Relaxed structures: Ga2AlSb3

One point defect at a time was put into Ga2AlSb3: Ga vacancy; Sb vacancy (next to 2 Al and 2 Ga); Sb vacancy (next to 1 Al and 3 Ga). The perfect cell has 36 atoms. Its lattice was held, and the atoms relaxed.

Ga2AlSb3 (Cm), relaxed in r2SCAN:
{"group": "Cm", "cell": {"a": 7.5, "b": 13.001, "c": 7.146, "beta": 90.0}, "sites": [["Al", "2a", 0.1669, 0, 0.0006], ["Al", "2a", 0.3331, 0.5, 0.5006], ["Ga", "4b", 0.1662, 0.333, 0.0006], ["Ga", "4b", 0.3337, 0.167, 0.5005], ["Sb", "2a", 0.1686, 0, 0.3756], ["Sb", "2a", 0.3314, 0.5, 0.8755], ["Sb", "4b", 0.1661, 0.3326, 0.3738], ["Sb", "4b", 0.3339, 0.1674, 0.8737]]}

Ga2AlSb3 (Cm), relaxed in PBEsol:
{"group": "Cm", "cell": {"a": 7.473, "b": 12.953, "c": 7.116, "beta": 90.0}, "sites": [["Al", "2a", 0.1669, 0, 0.9996], ["Al", "2a", 0.3331, 0.5, 0.4996], ["Ga", "4b", 0.1662, 0.3329, 0.9994], ["Ga", "4b", 0.3338, 0.1671, 0.4995], ["Sb", "2a", 0.169, 0, 0.6241], ["Sb", "2a", 0.331, 0.5, 0.1242], ["Sb", "4b", 0.166, 0.3324, 0.6262], ["Sb", "4b", 0.334, 0.1676, 0.1264]]}

A neutral Ga vacancy in Ga2AlSb3 (Cm), 36-atom cell, relaxed in r2SCAN:
35
Lattice="0 -7.5004 -7.1462 -6.5007 3.7502 -7.1462 6.5007 3.7502 -7.1462" pbc="T T T"
Sb 0.024 -1.28 -18.74
Al 0.004 1.247 -17.865
Sb -2.187 -2.679 -15.168
Sb 2.181 -2.504 -15.187
Sb -0.002 1.258 -15.181
Ga -4.299 -1.292 -14.284
Al -0.035 -1.305 -14.282
Ga 4.326 -1.244 -14.267
Ga -2.169 2.503 -14.285
Ga 2.192 2.554 -14.281
Al 0.06 6.25 -14.283
Sb -2.19 -4.989 -11.918
Sb 2.155 -5.008 -11.611
Sb -4.302 -1.259 -11.607
Sb -0.025 -1.28 -11.595
Sb 4.323 -1.245 -11.608
Sb -2.18 2.506 -11.623
Sb 2.179 2.53 -11.607
Ga -2.172 -2.624 -10.72
Ga 2.164 -2.505 -10.721
Ga -4.339 1.243 -10.673
Al 0.007 1.247 -10.68
Ga 4.332 1.254 -10.721
Ga -2.172 5.007 -10.672
Ga 2.277 5.054 -10.72
Sb 2.179 -2.503 -8.053
Sb 4.335 1.243 -8.053
Sb -0.009 -6.228 -8.036
Sb -2.18 -2.508 -8.041
Sb -4.176 1.329 -8.022
Sb -0.128 1.345 -8.013
Al -0.023 -1.199 -7.143
Ga 2.122 2.493 -7.142
Sb 0.001 -1.235 -4.452
Al -0.102 1.313 -3.588

A neutral Ga vacancy in Ga2AlSb3 (Cm), 36-atom cell, relaxed in PBEsol:
35
Lattice="0 -7.4734 -7.1159 -6.4765 3.7367 -7.1159 6.4765 3.7367 -7.1159" pbc="T T T"
Sb 0.022 -1.285 -18.658
Al 0.01 1.238 -17.793
Sb -2.183 -2.78 -15.065
Sb 2.171 -2.495 -15.128
Sb 0.003 1.257 -15.117
Ga -4.27 -1.297 -14.228
Al -0.052 -1.309 -14.23
Ga 4.309 -1.239 -14.2
Ga -2.161 2.494 -14.238
Ga 2.187 2.562 -14.223
Al 0.075 6.221 -14.229
Sb 2.153 -4.996 -11.56
Sb -4.28 -1.248 -11.556
Sb 4.306 -1.241 -11.557
Sb -2.172 2.497 -11.585
Sb 2.167 2.521 -11.555
Sb -0.028 -1.273 -11.544
Ga -2.163 -2.631 -10.683
Ga 2.152 -2.5 -10.68
Ga 4.318 1.254 -10.679
Ga 2.284 5.043 -10.682
Ga -4.309 1.246 -10.602
Al -0.005 1.248 -10.611
Ga -2.163 4.973 -10.601
Sb -0.009 -6.204 -8.008
Sb -2.172 -2.497 -8.012
Sb 2.17 -2.499 -8.021
Sb 4.316 1.243 -8.021
Sb -4.066 1.377 -7.951
Sb -0.224 1.4 -7.939
Al -0.023 -1.176 -7.121
Ga 2.098 2.478 -7.117
Sb -2.188 2.506 -4.839
Sb 0.009 -1.233 -4.431
Al -0.118 1.318 -3.587

A neutral Sb vacancy (next to 2 Al and 2 Ga) in Ga2AlSb3 (Cm), 36-atom cell, relaxed in r2SCAN:
35
Lattice="0 -7.5004 -7.1462 -6.5007 3.7502 -7.1462 6.5007 3.7502 -7.1462" pbc="T T T"
Sb 0 -1.174 -19.011
Al 0 1.25 -17.911
Sb -2.121 -2.556 -15.235
Sb 2.121 -2.556 -15.235
Sb 0 1.276 -15.234
Al 0 6.657 -14.68
Ga -4.286 -1.276 -14.36
Ga 4.286 -1.276 -14.36
Al 0 -1.211 -14.271
Ga -2.133 2.543 -14.298
Ga 2.133 2.543 -14.298
Sb -4.303 -1.274 -11.673
Sb 4.303 -1.274 -11.673
Sb 0 -1.275 -11.604
Sb -2.158 2.516 -11.642
Sb 2.158 2.516 -11.642
Sb -2.049 -5.109 -11.453
Sb 2.049 -5.109 -11.453
Ga -2.122 5.04 -10.794
Ga 2.122 5.04 -10.794
Ga -2.158 -2.557 -10.724
Ga 2.158 -2.557 -10.724
Ga -4.296 1.227 -10.726
Al 0 1.246 -10.723
Ga 4.296 1.227 -10.726
Sb -2.174 -2.494 -8.05
Sb 2.174 -2.494 -8.05
Sb -4.333 1.324 -8.05
Sb 4.333 1.324 -8.05
Sb 0 1.226 -8.033
Al 0 -1.255 -7.083
Ga -2.123 2.461 -7.049
Ga 2.123 2.461 -7.049
Sb 0 -1.258 -4.375
Al 0 1.058 -2.922

A neutral Sb vacancy (next to 2 Al and 2 Ga) in Ga2AlSb3 (Cm), 36-atom cell, relaxed in PBEsol:
35
Lattice="0 -7.4734 -7.1159 -6.4765 3.7367 -7.1159 6.4765 3.7367 -7.1159" pbc="T T T"
Sb 0 -1.186 -18.928
Al 0 1.247 -17.847
Sb -2.129 -2.553 -15.168
Sb 2.129 -2.553 -15.168
Sb 0 1.271 -15.179
Al 0 6.61 -14.595
Ga -4.374 -1.32 -14.391
Ga 4.374 -1.32 -14.391
Al 0 -1.205 -14.219
Ga -2.128 2.516 -14.233
Ga 2.128 2.516 -14.233
Sb -4.305 -1.265 -11.682
Sb 4.305 -1.265 -11.682
Sb 0 -1.267 -11.563
Sb -2.16 2.503 -11.59
Sb 2.16 2.503 -11.59
Sb -2.02 -5.088 -11.376
Sb 2.02 -5.088 -11.376
Ga -2.165 -2.527 -10.695
Ga 2.165 -2.527 -10.695
Ga -4.299 1.221 -10.69
Al 0 1.244 -10.683
Ga 4.299 1.221 -10.69
Ga -2.124 5.017 -10.743
Ga 2.124 5.017 -10.743
Sb -2.155 -2.485 -8.025
Sb 2.155 -2.485 -8.025
Sb 0 1.227 -7.999
Sb -4.307 1.306 -8.013
Sb 4.307 1.306 -8.013
Al 0 -1.236 -7.024
Ga -2.111 2.451 -7
Ga 2.111 2.451 -7
Sb 0 -1.175 -4.299
Al 0 1.122 -2.732

A neutral Sb vacancy (next to 1 Al and 3 Ga) in Ga2AlSb3 (Cm), 36-atom cell, relaxed in r2SCAN:
35
Lattice="0 -7.5004 -7.1462 -6.5007 3.7502 -7.1462 6.5007 3.7502 -7.1462" pbc="T T T"
Sb 0.095 -1.265 -18.732
Al 0.046 1.257 -17.852
Sb 2.218 -2.474 -15.211
Sb -2.184 -2.411 -15.184
Sb 0 1.274 -15.161
Al 0.052 -1.236 -14.251
Ga 2.214 2.441 -14.266
Ga -2.174 2.506 -14.253
Al -0.019 6.3 -14.263
Ga -4.393 -1.233 -14.239
Ga 4.329 -1.21 -14.199
Sb 2.064 -4.977 -11.582
Sb -4.205 -1.36 -11.585
Sb -0.049 -1.33 -11.578
Sb 4.351 -1.239 -11.556
Sb -2.192 2.511 -11.587
Sb 2.203 2.548 -11.595
Ga -2.095 -3.079 -10.855
Ga 2.448 5.118 -10.755
Ga 2.168 -2.474 -10.697
Ga -4.362 1.224 -10.733
Al -0.009 1.238 -10.716
Ga 4.332 1.264 -10.688
Ga -2.184 5.024 -10.725
Sb -0.049 -6.199 -8.069
Sb -2.173 -2.547 -8.137
Sb 2.167 -2.492 -8.014
Sb -4.383 1.206 -8.034
Sb 0.059 1.237 -8.013
Sb 4.323 1.252 -8.01
Ga -2.175 2.523 -7.592
Al -0.05 -1.295 -7.107
Ga 2.197 2.556 -7.1
Sb -0.059 -1.137 -4.423
Al -0.329 1.478 -3.604

A neutral Sb vacancy (next to 1 Al and 3 Ga) in Ga2AlSb3 (Cm), 36-atom cell, relaxed in PBEsol:
35
Lattice="0 -7.4734 -7.1159 -6.4765 3.7367 -7.1159 6.4765 3.7367 -7.1159" pbc="T T T"
Sb 0.148 -1.289 -18.64
Al 0.039 1.229 -17.778
Sb 2.218 -2.467 -15.202
Sb -2.178 -2.406 -15.111
Sb -0.005 1.264 -15.091
Ga -4.388 -1.236 -14.187
Al 0.068 -1.245 -14.197
Ga 2.198 2.422 -14.191
Ga -2.166 2.495 -14.185
Al -0.027 6.285 -14.194
Ga 4.297 -1.227 -14.132
Sb 2.026 -4.981 -11.523
Sb -4.202 -1.354 -11.537
Sb -0.056 -1.334 -11.523
Sb 4.324 -1.248 -11.501
Sb -2.186 2.504 -11.529
Sb 2.202 2.579 -11.534
Ga -2.109 -3.038 -10.795
Ga 2.637 5.192 -10.78
Ga -4.349 1.229 -10.678
Al -0.003 1.243 -10.664
Ga -2.165 5.014 -10.678
Ga 2.15 -2.487 -10.648
Ga 4.3 1.252 -10.645
Sb -0.062 -6.175 -8.06
Sb -2.172 -2.55 -8.099
Sb 2.161 -2.487 -7.976
Sb -4.378 1.191 -7.993
Sb 0.069 1.231 -7.966
Sb 4.303 1.244 -7.974
Ga -2.171 2.502 -7.542
Al -0.049 -1.298 -7.073
Ga 2.197 2.564 -7.064
Sb -0.071 -1.131 -4.396
Al -0.43 1.497 -3.622
